Crystal record: Sc3ZnN (Imma)

The starting structure is a calculated one from the Alexandria database (agm003108847).

PBEsol: plane-wave DFT (our DFT code), gave the structure
PET-OMAD-S: machine-learned potential, relaxed for itself

Computing times, on virtual CPUs of a shared AMD EPYC server
Method | k-points | One run
PBEsol (our DFT code) | 6×6×6 | 43 s on 1 CPU
r2SCAN (our DFT code) | 6×6×6 | 34 s on 1 CPU
MS0 (VASP) | 6×6×6 | not given
HSE06 (our DFT code) | 2×2×2 | 26 s on 1 CPU
HSE06 (VASP) | 2×2×2 | not given
PET-OMAD-S | n/a | under 1 s on 1 CPU
One run is the wall time to compute the 10-atom cell from scratch, at fixed geometry with those k-points, plus any analysis of its bands, orbitals and charges, which differs between methods. Semilocal runs correct the energies, forces and stresses of HSE06 (our DFT code) and HSE06 (VASP) for a coarse k-mesh, and a single run's time leaves them out.

data_Sc3ZnN
_symmetry_space_group_name_H-M 'Imma'
_symmetry_Int_Tables_number 74
_cell_length_a 6.168
_cell_length_b 8.651
_cell_length_c 6.123
_cell_angle_alpha 90
_cell_angle_beta 90
_cell_angle_gamma 90
loop_
_atom_site_label
_atom_site_fract_x
_atom_site_fract_y
_atom_site_fract_z
N1 0 0 0
Sc1 0 0.75 0.0598
Sc2 0.25 0.0302 0.25
Zn1 0 0.25 0.4948

Method | Formation energy (eV/atom) | Bulk modulus (GPa) | Shear modulus (GPa)
PBEsol | −1.060 | 112 | 73
PET-OMAD-S | −1.082 | n/a | n/a

At 0 K, PBEsol finds no imaginary vibration at the zone centre, though r2SCAN in our DFT code finds a vibration that is very soft or unstable.